Relaxed structures: CuGaSn2O6

In CuGaSn2O6, every Sn atom was replaced by Ge or W. Each began in the structure of CuGaSn2O6, and the atoms and the lattice relaxed within its symmetry.

CuGaSn2O6 (R3), relaxed in rVV10+U (VASP):
{"group": "R3", "cell": {"a": 5.406, "c": 14.072}, "sites": [["Cu", "3a", 0, 0, 0.3848], ["Ga", "3a", 0, 0, 0.6423], ["O", "9b", 0.0069, 0.6492, 0.9108], ["O", "9b", 0.0264, 0.3002, 0.7463], ["Sn", "3a", 0, 0, 0.1486], ["Sn", "3a", 0, 0, 0.8532]]}

CuGaSn2O6 (R3), relaxed in MS-PBEl (VASP):
{"group": "R3", "cell": {"a": 5.355, "c": 14.069}, "sites": [["Cu", "3a", 0, 0, 0.3915], ["Ga", "3a", 0, 0, 0.6416], ["O", "9b", 0.0035, 0.6488, 0.9092], ["O", "9b", 0.027, 0.3019, 0.7459], ["Sn", "3a", 0, 0, 0.1514], ["Sn", "3a", 0, 0, 0.8505]]}

CuGaSn2O6 (R3), relaxed in HSEsol+SOC (our DFT code):
{"group": "R3", "cell": {"a": 5.256, "c": 13.741}, "sites": [["Cu", "3a", 0, 0, 0.3945], ["Ga", "3a", 0, 0, 0.6427], ["O", "9b", 0.0022, 0.6473, 0.9082], ["O", "9b", 0.0309, 0.3977, 0.4121], ["Sn", "3a", 0, 0, 0.1505], ["Sn", "3a", 0, 0, 0.8514]]}

CuGaGe2O6 (R3), relaxed in PBEsol (our DFT code):
{"group": "R3", "cell": {"a": 4.993, "c": 13.696}, "sites": [["Cu", "3a", 0, 0, 0.6059], ["Ga", "3a", 0, 0, 0.3613], ["Ge", "3a", 0, 0, 0.1569], ["Ge", "3a", 0, 0, 0.8456], ["O", "9b", 0.0072, 0.6857, 0.7608], ["O", "9b", 0.0632, 0.3532, 0.916]]}

CuGaGe2O6 (R3), relaxed in HSE06 (our DFT code):
{"group": "R3", "cell": {"a": 4.965, "c": 13.704}, "sites": [["Cu", "3a", 0, 0, 0.6085], ["Ga", "3a", 0, 0, 0.3599], ["Ge", "3a", 0, 0, 0.1571], ["Ge", "3a", 0, 0, 0.8453], ["O", "9b", 0.0051, 0.6826, 0.7617], ["O", "9b", 0.0709, 0.352, 0.9147]]}

CuGaGe2O6 (R3), relaxed in HSEsol+SOC (our DFT code):
{"group": "R3", "cell": {"a": 4.927, "c": 13.559}, "sites": [["Cu", "3a", 0, 0, 0.3915], ["Ga", "3a", 0, 0, 0.6403], ["Ge", "3a", 0, 0, 0.1545], ["Ge", "3a", 0, 0, 0.8432], ["O", "9b", 0.0166, 0.6717, 0.9052], ["O", "9b", 0.0189, 0.4027, 0.4182]]}

CuGaW2O6 (R3), relaxed in PBEsol (our DFT code):
{"group": "R3", "cell": {"a": 4.835, "c": 15.432}, "sites": [["Cu", "3a", 0, 0, 0.3544], ["Ga", "3a", 0, 0, 0.6507], ["O", "9b", 0.0052, 0.6603, 0.9158], ["O", "9b", 0.0152, 0.3156, 0.7488], ["W", "3a", 0, 0, 0.1611], ["W", "3a", 0, 0, 0.8399]]}

CuGaW2O6 (R3), relaxed in rVV10+U (VASP):
{"group": "R3", "cell": {"a": 4.979, "c": 15.621}, "sites": [["Cu", "3a", 0, 0, 0.6403], ["Ga", "3a", 0, 0, 0.3512], ["O", "9b", 0.0101, 0.6735, 0.4197], ["O", "9b", 0.0403, 0.3513, 0.9169], ["W", "3a", 0, 0, 0.1592], ["W", "3a", 0, 0, 0.8394]]}

CuGaW2O6 (R3), relaxed in MS-PBEl (VASP):
{"group": "R3", "cell": {"a": 4.868, "c": 15.589}, "sites": [["Cu", "3a", 0, 0, 0.3541], ["Ga", "3a", 0, 0, 0.6504], ["O", "9b", 0.0043, 0.6597, 0.916], ["O", "9b", 0.016, 0.3155, 0.7488], ["W", "3a", 0, 0, 0.1614], ["W", "3a", 0, 0, 0.8397]]}

CuGaW2O6 (R3), relaxed in HSE06 (our DFT code):
{"group": "R3", "cell": {"a": 4.861, "c": 15.392}, "sites": [["Cu", "3a", 0, 0, 0.3582], ["Ga", "3a", 0, 0, 0.6501], ["O", "9b", 0.0004, 0.657, 0.9141], ["O", "9b", 0.0185, 0.3761, 0.416], ["W", "3a", 0, 0, 0.1615], ["W", "3a", 0, 0, 0.84]]}

CuGaW2O6 (R3), relaxed in HSEsol+SOC (our DFT code):
{"group": "R3", "cell": {"a": 4.833, "c": 15.2}, "sites": [["Cu", "3a", 0, 0, 0.3573], ["Ga", "3a", 0, 0, 0.6509], ["O", "9b", 0.0107, 0.6771, 0.248], ["O", "9b", 0.0188, 0.3746, 0.4154], ["W", "3a", 0, 0, 0.1613], ["W", "3a", 0, 0, 0.8404]]}

CuGaGe2O6 (R3), held on the lattice of CuGaSn2O6, relaxed in r2SCAN (our DFT code):
{"group": "R3", "cell": {"a": 5.311, "c": 13.875}, "sites": [["Cu", "3a", 0, 0, 0.4007], ["Ga", "3a", 0, 0, 0.6256], ["Ge", "3a", 0, 0, 0.1539], ["Ge", "3a", 0, 0, 0.8396], ["O", "9b", 0.012, 0.672, 0.9043], ["O", "9b", 0.0188, 0.3972, 0.4224]]}

CuGaGe2O6 (R3), held on the lattice of CuGaSn2O6, relaxed in PBEsol (our DFT code):
{"group": "R3", "cell": {"a": 5.319, "c": 13.883}, "sites": [["Cu", "3a", 0, 0, 0.4048], ["Ga", "3a", 0, 0, 0.6272], ["Ge", "3a", 0, 0, 0.1547], ["Ge", "3a", 0, 0, 0.8394], ["O", "9b", 0.0146, 0.6735, 0.9038], ["O", "9b", 0.0212, 0.3922, 0.4208]]}

CuGaGe2O6 (R3), held on the lattice of CuGaSn2O6, relaxed in HSE06 (our DFT code):
{"group": "R3", "cell": {"a": 5.298, "c": 13.896}, "sites": [["Cu", "3a", 0, 0, 0.3998], ["Ga", "3a", 0, 0, 0.6205], ["Ge", "3a", 0, 0, 0.1536], ["Ge", "3a", 0, 0, 0.8384], ["O", "9b", 0.0105, 0.6716, 0.9047], ["O", "9b", 0.0157, 0.4017, 0.4246]]}

CuGaGe2O6 (R3), held on the lattice of CuGaSn2O6, relaxed in HSEsol+SOC (our DFT code):
{"group": "R3", "cell": {"a": 5.256, "c": 13.741}, "sites": [["Cu", "3a", 0, 0, 0.4013], ["Ga", "3a", 0, 0, 0.6278], ["Ge", "3a", 0, 0, 0.1536], ["Ge", "3a", 0, 0, 0.8398], ["O", "9b", 0.0112, 0.6707, 0.9037], ["O", "9b", 0.0188, 0.4028, 0.4221]]}
